Relaxed structures: Sc4AsS4

In Sc4AsS4, every S atom was replaced by O or Te. Each began in the structure of Sc4AsS4, and the atoms and the lattice relaxed within its symmetry.

Sc4AsS4 (I4/m), relaxed in PBEsol (VASP):
{"group": "I4/m", "cell": {"a": 8.238, "c": 5.163}, "sites": [["As", "2a", 0, 0, 0], ["S", "8h", 0.1011, 0.3056, 0.5], ["Sc", "8h", 0.102, 0.2977, 0]]}

Sc4AsO4 (I4/m), relaxed in PBEsol (VASP):
{"group": "I4/m", "cell": {"a": 7.43, "c": 4.313}, "sites": [["As", "2a", 0, 0, 0], ["O", "8h", 0.1198, 0.3465, 0.5], ["Sc", "8h", 0.1401, 0.3298, 0]]}
